Relaxed structures: CsLiFeS2

In CsLiFeS2, one S atom in 12 was replaced by P, As or Br. All runs used one cell of 30 atoms, in which the atoms and the lattice relaxed.

CsLiFeS2 (Cmme), spin-polarized, relaxed in r2SCAN:
{"group": "Cmme", "cell": {"a": 5.654, "b": 14.115, "c": 5.855}, "sites": [["Cs", "4g", 0, 0.25, 0.2461], ["Fe", "4b", 0.25, 0, 0.5], ["Li", "4a", 0.25, 0, 0], ["S", "8m", 0, 0.0907, 0.7343]]}

CsLiFeS2 (started in Cmme), spin-polarized, relaxed in PBEsol:
{"group": "C2/m", "cell": {"a": 5.586, "b": 13.785, "c": 5.759, "beta": 90.01}, "sites": [["Cs", "4i", 0.25, 0, 0.2458], ["Fe", "4h", 0, 0.25, 0.5], ["Li", "4g", 0, 0.25, 0], ["S", "8j", 0.25, 0.342, 0.2679]]}

CsLiFeS2 (Cmme), spin-polarized, relaxed in r2SCAN+rVV10:
{"group": "Cmme", "cell": {"a": 5.617, "b": 13.963, "c": 5.808}, "sites": [["Cs", "4g", 0, 0.25, 0.2451], ["Fe", "4b", 0.25, 0, 0.5], ["Li", "4a", 0.25, 0, 0], ["S", "8m", 0, 0.092, 0.7353]]}

CsLiFeS2 (Cmme), spin-polarized, relaxed in HSE06:
{"group": "Cmme", "cell": {"a": 5.625, "b": 14.215, "c": 5.888}, "sites": [["Cs", "4g", 0, 0.25, 0.2473], ["Fe", "4b", 0.25, 0, 0.5], ["Li", "4a", 0.25, 0, 0], ["S", "8m", 0, 0.0908, 0.736]]}

CsLiFeS2 (Cmme), spin-polarized, relaxed in HISS:
{"group": "Cmme", "cell": {"a": 5.845, "b": 14.143, "c": 5.812}, "sites": [["Cs", "4g", 0, 0.25, 0.7552], ["Fe", "4b", 0.25, 0, 0.5], ["Li", "4a", 0.25, 0, 0], ["S", "8m", 0, 0.0921, 0.2619]]}

P substituting for S in CsLiFeS2 (Cmme), 1 in 12, spin-polarized, relaxed in r2SCAN:
30
Lattice="-5.6307 -0.0033 5.87 2.8104 -7.1011 5.8689 2.8 7.0818 5.8512" pbc="T T T"
S 0.045 1.262 1.591
Fe -1.406 0.005 2.928
S 0.041 -1.246 4.277
Cs -0.017 3.559 4.425
Li -4.212 0.005 5.863
Li -1.397 0.004 5.853
Li 1.407 -0.038 5.911
Cs 0.004 -3.567 7.318
Cs 2.787 3.526 7.299
S -2.804 -1.334 7.39
S -0.015 5.81 7.408
S 2.797 -1.322 7.458
S -0.039 1.245 7.452
Fe -4.135 -0.024 8.789
Fe -1.513 -0.007 8.801
Fe 1.393 -0.01 8.807
Fe 4.203 -0.01 8.803
S -0.049 -1.272 10.143
P -2.848 1.293 10.105
S 0 -5.812 10.172
S 2.801 1.277 10.18
S -2.821 5.813 10.17
Cs -2.82 -3.547 10.288
Cs -0.013 3.542 10.259
Li 1.376 -0.007 11.721
Li 4.216 -0.015 11.73
Li -1.444 -0.07 11.751
Cs -0.01 -3.546 13.154
S -0.031 1.261 13.282
Fe 1.389 -0.012 14.654

P substituting for S in CsLiFeS2 (Cmme), 1 in 12, spin-polarized, relaxed in PBEsol (doubtful: the cells may be in different spin or electronic states, so their differences needn't come from the stated change):
30
Lattice="-5.5652 -0.0139 5.7462 2.779 -6.8839 5.7593 2.7807 6.8582 5.7276" pbc="T T T"
S 0.032 1.26 1.586
Fe -1.384 -0.01 2.861
S 0.029 -1.229 4.188
Cs -0.009 3.436 4.325
Li -4.178 0.027 5.742
Li -1.382 0.034 5.735
Li 1.384 -0.062 5.788
Cs 0.011 -3.475 7.175
Cs 2.766 3.403 7.158
S 2.776 -1.311 7.318
S -2.779 -1.235 7.327
S -0.018 1.242 7.324
S -0.006 5.587 7.26
Fe -4.146 -0.047 8.589
Fe -1.426 -0.04 8.592
Fe 1.38 -0.021 8.622
Fe 4.17 -0.025 8.634
P -2.789 1.128 9.793
S -0.051 -1.232 9.927
S -2.771 5.576 9.95
S -0.004 -5.615 9.956
S 2.784 1.252 9.958
Cs -2.787 -3.433 10.088
Cs 0.012 3.421 10.051
Li -1.399 -0.07 11.533
Li 1.383 -0.006 11.486
Li 4.175 -0.027 11.498
Cs -0.002 -3.443 12.88
S -0.019 1.24 13.032
Fe 1.385 -0.033 14.36

P substituting for S in CsLiFeS2 (Cmme), 1 in 12, spin-polarized, relaxed in r2SCAN+rVV10:
30
Lattice="-5.5927 -0.003 5.8213 2.7924 -7.0246 5.8208 2.7877 7.0128 5.8093" pbc="T T T"
S 0.044 1.269 1.573
Fe -1.397 0.005 2.905
S 0.035 -1.258 4.249
Cs -0.013 3.521 4.398
Li -4.185 0.006 5.816
Li -1.388 0.001 5.806
Li 1.401 -0.043 5.856
Cs 2.775 3.498 7.244
Cs 0.005 -3.527 7.252
S -2.787 -1.336 7.327
S -0.01 5.737 7.345
S 2.783 -1.323 7.395
S -0.035 1.253 7.384
Fe -4.105 -0.018 8.721
Fe -1.496 -0.006 8.728
Fe 1.389 -0.005 8.736
Fe 4.181 -0.005 8.735
P -2.815 1.303 10.03
S 0.001 -5.73 10.096
S -0.046 -1.269 10.068
S 2.786 1.286 10.105
S -2.797 5.739 10.098
Cs -2.8 -3.511 10.212
Cs -0.004 3.511 10.186
Li 1.372 0 11.629
Li 4.194 -0.005 11.64
Li -1.429 -0.059 11.662
Cs -0.005 -3.5 13.04
S -0.025 1.274 13.173
Fe 1.386 -0.004 14.54

P substituting for S in CsLiFeS2 (Cmme), 1 in 12, spin-polarized, relaxed in HSE06 (doubtful: the cells may be in different spin or electronic states, so their differences needn't come from the stated change):
30
Lattice="-5.7623 -0.0002 5.9249 2.8787 -7.101 5.9225 2.8504 7.067 5.8952" pbc="T T T"
S 0.066 1.27 1.559
Fe -1.494 0.013 2.948
S 0.09 -1.211 4.343
Cs -0.005 3.564 4.457
Li -4.289 -0.002 5.9
Li -1.415 0.017 5.914
Li 1.455 -0.027 6.012
Cs 0.028 -3.564 7.393
S -2.858 -1.335 7.416
Cs 2.864 3.503 7.36
S 2.86 -1.335 7.509
S -0.025 1.253 7.504
S 0.001 5.801 7.453
Fe -4.318 -0.028 8.832
Fe -1.609 -0.016 8.879
Fe 1.325 -0.023 8.9
Fe 4.21 -0.019 8.877
P -2.955 1.289 10.235
S 0.028 -5.817 10.275
S -0.031 -1.311 10.272
S 2.871 1.267 10.292
Cs -0.003 3.53 10.342
S -2.886 5.803 10.271
Cs -2.851 -3.546 10.369
Li -1.475 -0.102 11.843
Li 1.416 -0.025 11.823
Li 4.32 -0.028 11.82
Cs 0.009 -3.553 13.282
S -0.033 1.244 13.365
Fe 1.329 -0.023 14.773

As substituting for S in CsLiFeS2 (Cmme), 1 in 12, spin-polarized, relaxed in r2SCAN:
30
Lattice="-5.6371 -0.0083 5.8851 2.8149 -7.127 5.8912 2.8082 7.1021 5.8652" pbc="T T T"
S 0.04 1.259 1.587
Fe -1.408 0.002 2.932
S 0.036 -1.257 4.284
Li 1.398 -0.08 5.945
Li -4.217 0 5.871
Li -1.4 0.002 5.861
Cs 0.004 -3.595 7.344
Cs 2.796 3.543 7.338
S -2.807 -1.346 7.4
S -0.012 5.832 7.424
S 2.804 -1.337 7.494
S -0.031 1.233 7.471
Fe -4.157 -0.046 8.791
Fe -1.49 -0.036 8.805
Fe 1.4 -0.018 8.836
Fe 4.213 -0.017 8.835
S 0.003 -5.841 10.201
S -0.047 -1.281 10.176
S 2.807 1.268 10.21
As -2.841 1.369 10.168
S -2.819 5.831 10.192
Cs -2.824 -3.569 10.313
Cs 2.779 -3.537 10.327
Cs 0.019 3.575 10.282
Li -1.428 -0.097 11.814
Li 1.383 -0.007 11.756
Li 4.226 -0.024 11.763
Cs -0.006 -3.552 13.176
S -0.027 1.25 13.328
Fe 1.395 -0.021 14.698

As substituting for S in CsLiFeS2 (Cmme), 1 in 12, spin-polarized, relaxed in PBEsol (doubtful: the cells may be in different spin or electronic states, so their differences needn't come from the stated change):
30
Lattice="-5.5776 -0.0205 5.7619 2.7852 -6.9107 5.783 2.7854 6.8699 5.734" pbc="T T T"
S 0.027 1.254 1.585
Fe -1.391 -0.011 2.864
S 0.023 -1.234 4.194
Li -4.187 0.019 5.749
Li -1.389 0.034 5.743
Li 1.376 -0.103 5.829
Cs 0.01 -3.507 7.201
Cs 2.772 3.403 7.182
S -2.785 -1.25 7.339
S -0.011 1.23 7.342
S -0.009 5.599 7.27
S 2.781 -1.336 7.352
Fe -4.181 -0.075 8.587
Fe -1.401 -0.072 8.592
Fe 1.387 -0.032 8.649
Fe 4.18 -0.042 8.661
As -2.795 1.21 9.861
S -0.006 -5.647 9.985
S -0.048 -1.249 9.955
S 2.792 1.236 9.985
S -2.777 5.58 9.964
Cs -2.797 -3.455 10.109
Cs 2.751 -3.45 10.115
Cs 0.036 3.444 10.07
Li 4.183 -0.051 11.525
Li 1.387 -0.013 11.517
Li -1.392 -0.114 11.592
Cs -0.002 -3.448 12.895
S -0.023 1.217 13.073
Fe 1.384 -0.055 14.398

As substituting for S in CsLiFeS2 (Cmme), 1 in 12, spin-polarized, relaxed in r2SCAN+rVV10:
30
Lattice="-5.5985 -0.0047 5.8336 2.7969 -7.0487 5.8366 2.7921 7.0335 5.8212" pbc="T T T"
S 0.042 1.269 1.569
Fe -1.398 0.005 2.908
S 0.033 -1.264 4.257
Li -4.189 0.003 5.821
Li -1.39 0.005 5.812
Li 1.39 -0.077 5.891
Cs 0.006 -3.551 7.27
S -2.789 -1.346 7.333
Cs 2.779 3.518 7.278
S 2.787 -1.337 7.424
S -0.029 1.249 7.399
S -0.009 5.76 7.359
Fe -4.129 -0.04 8.718
Fe -1.475 -0.031 8.728
Fe 1.393 -0.009 8.759
Fe 4.189 -0.01 8.759
S 0.002 -5.754 10.116
S -0.043 -1.28 10.093
S 2.791 1.283 10.127
As -2.815 1.377 10.086
S -2.798 5.757 10.116
Cs -2.803 -3.529 10.23
Cs 2.762 -3.496 10.247
Cs 0.023 3.542 10.207
Li -1.415 -0.089 11.713
Li 1.377 0.001 11.655
Li 4.202 -0.011 11.664
Cs -0.002 -3.502 13.052
S -0.023 1.268 13.206
Fe 1.389 -0.009 14.573

As substituting for S in CsLiFeS2 (Cmme), 1 in 12, spin-polarized, relaxed in HSE06 (doubtful: the cells may be in different spin or electronic states, so their differences needn't come from the stated change):
30
Lattice="-5.774 -0.0063 5.9254 2.8875 -7.1369 5.9331 2.8826 7.1185 5.9138" pbc="T T T"
S 0.047 1.249 1.561
Fe -1.485 -0.009 2.952
S 0.055 -1.29 4.32
Cs -0.01 3.557 4.467
Li -1.425 -0.056 5.901
Li -4.306 -0.007 5.923
Li 1.432 -0.038 5.927
Cs 0.008 -3.597 7.402
Cs 2.901 3.576 7.374
S -2.893 -1.327 7.452
S 2.885 -1.323 7.509
S -0.034 1.223 7.485
S 0.015 5.843 7.464
Fe -4.292 0.001 8.888
Fe -1.54 -0.002 8.895
Fe 1.414 -0.018 8.891
Fe 4.277 -0.017 8.896
S 0.043 -5.874 10.296
S -0.039 -1.292 10.279
S 2.881 1.263 10.308
As -2.909 1.423 10.288
S -2.873 5.852 10.291
Cs -2.875 -3.574 10.386
Cs 0.021 3.586 10.36
Li -1.444 -0.007 11.875
Li 1.438 -0.027 11.865
Li 4.354 -0.024 11.863
Cs 0.012 -3.563 13.296
S 0.015 1.258 13.419
Fe 1.379 -0.021 14.817

Br substituting for S in CsLiFeS2 (Cmme), 1 in 12, spin-polarized, relaxed in r2SCAN:
30
Lattice="-5.766 0.0077 5.8906 2.8878 -7.0199 5.886 2.8884 7.0361 5.9052" pbc="T T T"
Fe 1.114 -0.151 2.761
Fe -1.522 0.008 2.927
S -0.073 -1.247 4.38
Li -4.35 0.031 5.857
Li -1.479 0.074 5.876
Li 1.375 -0.088 5.965
Cs -0.02 -3.507 7.336
Cs -2.88 3.491 7.343
S 2.789 -5.705 7.4
S 0.093 1.326 7.441
Cs 2.91 3.576 7.413
S 2.928 -1.267 7.461
S -2.888 -1.14 7.483
S -0.028 5.758 7.475
Fe -1.11 -0.163 8.67
Fe 1.528 0.01 8.84
S -0.035 -5.724 10.193
S 2.924 1.286 10.221
S -2.879 5.746 10.224
Cs -2.884 -3.477 10.31
Cs 2.844 -3.482 10.326
S 0.085 -1.266 10.277
Br -2.865 1.388 10.395
Cs 0.057 3.57 10.363
Li 4.323 -0.016 11.78
Li 1.49 0.051 11.801
Li -1.329 -0.053 11.863
S 0.016 1.299 13.364
Fe -1.402 0.02 14.743
Fe 1.421 0.011 14.737

Br substituting for S in CsLiFeS2 (Cmme), 1 in 12, spin-polarized, relaxed in PBEsol:
30
Lattice="-5.6078 0.0013 5.7616 2.8081 -6.907 5.7642 2.8077 6.9091 5.7669" pbc="T T T"
Fe 1.323 -0.087 2.784
Fe -1.401 0.024 2.876
S -0.003 -1.251 4.229
Li -4.214 0.008 5.729
Li -1.428 0.051 5.74
Li 1.311 -0.114 5.872
Cs 0.011 -3.494 7.181
Cs 2.803 3.487 7.248
S 2.814 -5.619 7.301
S -2.8 -1.275 7.291
S 2.799 -1.264 7.326
S 0.005 1.299 7.309
S 0.011 5.648 7.311
Fe -1.309 -0.106 8.542
Fe 1.403 0.037 8.664
Fe 4.215 -0.002 8.663
S -0.013 -5.626 9.963
S 0.011 -1.264 9.991
S 2.826 1.279 9.988
Br -2.795 1.359 10.048
S -2.799 5.615 9.976
Cs -2.803 -3.472 10.09
Cs 2.74 -3.383 10.1
Cs 0.078 3.524 10.114
Li 1.437 0.029 11.531
Li 4.224 -0.01 11.528
Li -1.313 -0.11 11.622
Cs 0.006 -3.403 12.898
S -0.002 1.267 13.072
Fe 1.401 -0.007 14.405

Br substituting for S in CsLiFeS2 (Cmme), 1 in 12, spin-polarized, relaxed in r2SCAN+rVV10:
30
Lattice="-5.7191 0.0013 5.8423 2.8651 -6.9372 5.8461 2.87 6.9459 5.8542" pbc="T T T"
Fe 1.116 -0.141 2.74
Fe -1.502 0.003 2.901
S -0.069 -1.254 4.352
Li -4.314 0.026 5.807
Li -1.463 0.072 5.832
Li 1.367 -0.1 5.918
S 2.771 -5.617 7.34
Cs -0.025 -3.458 7.279
Cs -2.852 3.436 7.271
Cs 2.895 3.527 7.349
S 2.904 -1.28 7.4
S -2.865 -1.151 7.41
S 0.093 1.321 7.378
S -0.021 5.659 7.403
Fe -1.125 -0.141 8.628
Fe 1.516 0.008 8.776
S -0.032 -5.64 10.121
S -2.852 5.643 10.142
Cs -2.862 -3.433 10.235
S 0.087 -1.275 10.199
S 2.905 1.286 10.151
Cs 2.831 -3.452 10.254
Br -2.831 1.352 10.297
Cs 0.06 3.515 10.284
Li 1.482 0.042 11.709
Li 4.294 -0.024 11.689
Li -1.312 -0.074 11.773
S 0.017 1.292 13.253
Fe -1.389 0.007 14.628
Fe 1.414 -0.001 14.62

Br substituting for S in CsLiFeS2 (Cmme), 1 in 12, spin-polarized, relaxed in HSE06 (doubtful: the cells may be in different spin or electronic states, so their differences needn't come from the stated change):
30
Lattice="-5.8373 0.0065 5.9259 2.9236 -7.0386 5.9228 2.9168 7.0433 5.9319" pbc="T T T"
Fe 1.191 -0.134 2.806
Fe -1.609 0.015 2.949
S -0.057 -1.229 4.402
Li -4.391 0.014 5.87
Li -1.486 0.101 5.914
Li 1.388 -0.106 6.042
S 2.856 -5.763 7.442
Cs 0.007 -3.53 7.388
S 2.95 -1.301 7.468
S -2.913 -1.149 7.514
S 0.078 1.321 7.465
Cs 2.94 3.54 7.467
S -0.021 5.768 7.489
Fe -1.119 -0.165 8.733
Fe 1.565 0.02 8.904
Fe 4.304 0.005 8.9
S -0.029 -5.735 10.275
S 0.075 -1.279 10.341
S 2.958 1.313 10.32
S -2.916 5.743 10.299
Cs -2.905 -3.521 10.367
Cs 2.885 -3.444 10.376
Br -2.911 1.352 10.438
Cs 0.071 3.559 10.407
Li 4.371 -0.024 11.82
Li 1.504 0.055 11.848
Li -1.34 -0.097 11.948
Cs 0.018 -3.504 13.299
S 0.006 1.295 13.406
Fe 1.336 -0.001 14.809

Br substituting for S in CsLiFeS2 (Cmme), 1 in 12, spin-polarized, relaxed in HISS:
30
Lattice="-5.8645 0.0083 5.9161 2.9428 -6.9977 5.9164 2.9243 6.9915 5.9184" pbc="T T T"
Fe 1.37 -0.14 2.832
Fe -1.571 0.027 2.956
S -0.018 -1.226 4.39
Li -4.401 0.019 5.88
Li -1.482 0.084 5.91
Li 1.359 -0.102 6.044
Cs 0.043 -3.505 7.368
S -2.931 -1.234 7.445
S 0.035 1.35 7.429
Cs 2.931 3.512 7.448
S 2.942 -5.731 7.463
S 2.945 -1.268 7.452
S -0.003 5.738 7.466
Fe -1.153 -0.191 8.712
Fe 4.286 0.001 8.883
Fe 1.371 0.052 8.907
S -0.012 -5.702 10.275
S 2.972 1.294 10.308
S -2.942 5.714 10.283
Cs -2.897 -3.495 10.37
Cs 2.884 -3.431 10.361
S 0.05 -1.305 10.351
Br -2.957 1.345 10.37
Cs 0.075 3.535 10.385
Li 1.512 0.023 11.826
Li 4.417 0.002 11.831
Li -1.356 -0.111 11.9
Cs 0.021 -3.498 13.264
S 0 1.273 13.371
Fe 1.357 -0.005 14.783
